Relaxed structures: SrLa2P

One point defect at a time was put into SrLa2P: P vacancy; Sr vacancy. The perfect cell has 36 atoms. Its lattice was held, and the atoms relaxed.

SrLa2P (Cm), relaxed in r2SCAN:
{"group": "Cm", "cell": {"a": 7.232, "b": 4.175, "c": 10.944, "beta": 102.72}, "sites": [["La", "2a", 0.218, 0, 0.6538], ["La", "2a", 0.4495, 0, 0.3484], ["P", "2a", 0.3341, 0.5, 0.5021], ["Sr", "2a", 0.4998, 0.5, 0.9997]]}

SrLa2P (Cm), relaxed in PBEsol:
{"group": "Cm", "cell": {"a": 7.042, "b": 4.066, "c": 10.74, "beta": 102.62}, "sites": [["La", "2a", 0.2192, 0, 0.6577], ["La", "2a", 0.4481, 0, 0.344], ["P", "2a", 0.334, 0.5, 0.5017], ["Sr", "2a", 0, 0, 0.0005]]}

A neutral P vacancy in SrLa2P (Cm), 36-atom cell, relaxed in r2SCAN:
35
Lattice="6.2628 -1.2053 -10.6748 6.2628 1.2053 10.6748 6.2628 -10.8475 0" pbc="T T T"
Sr 10.437 -8.447 -10.633
Sr 6.263 -1.206 -10.608
La 8.345 -7.236 -6.974
La 10.441 -10.851 -6.922
La 6.263 -3.621 -6.932
P 10.43 -8.423 -5.355
P 8.362 -4.834 -5.362
La 12.526 -9.641 -3.758
La 4.18 -2.405 -3.771
La 8.346 -2.405 -3.771
La 8.368 -9.657 -3.708
La 6.263 -6.003 -3.715
La 10.441 -6.023 -3.72
Sr 6.263 -3.599 -0.062
Sr 10.443 -10.848 -0.023
Sr 14.608 -10.848 -0.023
Sr 8.352 -7.242 0.042
Sr 12.526 -7.244 -0.032
Sr 2.094 -3.601 -0.004
Sr 10.431 -3.601 -0.004
La 12.526 -9.639 3.693
La 6.263 -6.048 3.692
La 10.443 -6.03 3.701
La 4.16 -2.399 3.682
La 8.365 -2.399 3.682
La 8.348 -9.646 3.753
P 8.359 -7.218 5.32
P 12.526 -7.235 5.33
P 6.263 -3.614 5.306
P 10.427 -3.629 5.313
P 4.194 -0.002 5.314
P 8.332 -0.002 5.314
La 10.42 -8.452 6.966
La 8.347 -4.818 6.955
La 6.263 -1.207 6.956

A neutral P vacancy in SrLa2P (Cm), 36-atom cell, relaxed in PBEsol:
35
Lattice="6.0987 -1.1737 -10.4804 6.0987 1.1737 10.4804 6.0987 -10.5633 0" pbc="T T T"
Sr 10.164 -8.23 -10.435
Sr 6.099 -1.175 -10.439
La 8.134 -7.041 -6.891
La 10.175 -10.571 -6.83
La 6.099 -3.516 -6.839
P 10.157 -8.205 -5.255
P 8.14 -4.704 -5.261
La 12.197 -9.398 -3.66
La 4.075 -2.335 -3.672
La 8.122 -2.335 -3.672
La 8.139 -9.398 -3.605
La 6.099 -5.859 -3.61
La 10.16 -5.869 -3.604
Sr 6.099 -3.506 -0.076
Sr 8.132 -7.056 0.045
Sr 12.197 -7.059 -0.034
Sr 2.04 -3.506 -0.002
Sr 10.158 -3.506 -0.002
Sr 4.069 -0.001 -0.019
Sr 8.129 -0.001 -0.019
La 12.197 -9.392 3.579
La 6.099 -5.876 3.592
La 10.162 -5.868 3.589
La 4.063 -2.343 3.581
La 8.134 -2.343 3.581
La 8.122 -9.397 3.65
P 8.139 -7.031 5.225
P 12.197 -7.045 5.218
P 6.099 -3.519 5.232
P 10.156 -3.53 5.219
P 4.082 -0.001 5.217
P 8.116 -0.001 5.217
La 10.158 -8.225 6.876
La 8.137 -4.696 6.876
La 6.099 -1.167 6.876

A neutral Sr vacancy in SrLa2P (Cm), 36-atom cell, relaxed in r2SCAN:
35
Lattice="6.2628 -1.2053 -10.6748 6.2628 1.2053 10.6748 6.2628 -10.8475 0" pbc="T T T"
La 10.417 -10.837 -6.974
La 8.352 -7.233 -6.991
La 6.263 -3.632 -6.984
P 8.348 -4.827 -5.366
P 6.263 -1.198 -5.402
P 10.427 -8.443 -5.345
La 12.526 -9.658 -3.713
La 8.348 -9.633 -3.72
La 6.263 -6.023 -3.73
La 10.423 -6.027 -3.702
La 4.194 -2.412 -3.737
La 8.332 -2.412 -3.737
Sr 4.198 -7.272 0.001
Sr 8.327 -7.272 0.001
Sr 12.526 -7.233 0.004
Sr 6.263 -3.617 0.003
Sr 10.459 -3.582 -0.008
Sr 4.134 -0.003 -0.01
Sr 8.392 -0.003 -0.01
La 8.372 -9.632 3.701
La 12.526 -9.647 3.682
La 6.263 -6.019 3.731
La 10.436 -6.028 3.684
La 4.184 -2.408 3.715
La 8.342 -2.408 3.715
P 8.362 -7.238 5.33
P 12.526 -7.241 5.31
P 6.263 -3.609 5.349
P 10.44 -3.621 5.309
P 4.183 0.013 5.33
P 8.343 0.013 5.33
La 10.44 -8.428 6.954
La 8.365 -4.821 6.973
La 6.263 -1.202 6.96
Sr 8.33 -2.377 10.667

A neutral Sr vacancy in SrLa2P (Cm), 36-atom cell, relaxed in PBEsol:
35
Lattice="6.0987 -1.1737 -10.4804 6.0987 1.1737 10.4804 6.0987 -10.5633 0" pbc="T T T"
La 10.145 -10.553 -6.89
La 8.131 -7.048 -6.905
La 6.099 -3.534 -6.9
P 8.131 -4.7 -5.269
P 6.099 -1.166 -5.298
P 10.152 -8.224 -5.244
La 8.123 -9.386 -3.605
La 12.197 -9.402 -3.6
La 6.099 -5.861 -3.618
La 10.151 -5.871 -3.591
La 4.085 -2.351 -3.623
La 8.113 -2.351 -3.623
Sr 4.088 -7.079 -0.004
Sr 8.11 -7.079 -0.004
Sr 12.197 -7.043 -0.004
Sr 6.099 -3.522 -0.005
Sr 10.184 -3.489 -0.014
Sr 4.026 -0.002 -0.015
Sr 8.171 -0.002 -0.015
La 8.152 -9.38 3.591
La 12.197 -9.391 3.574
La 6.099 -5.86 3.622
La 10.165 -5.874 3.575
La 4.078 -2.345 3.601
La 8.12 -2.345 3.601
P 8.144 -7.051 5.237
P 12.197 -7.049 5.218
P 10.165 -3.526 5.211
P 4.071 0.011 5.232
P 8.126 0.011 5.232
P 6.099 -3.512 5.257
La 10.173 -8.212 6.876
La 8.145 -4.697 6.89
La 6.099 -1.161 6.88
Sr 8.113 -2.315 10.466
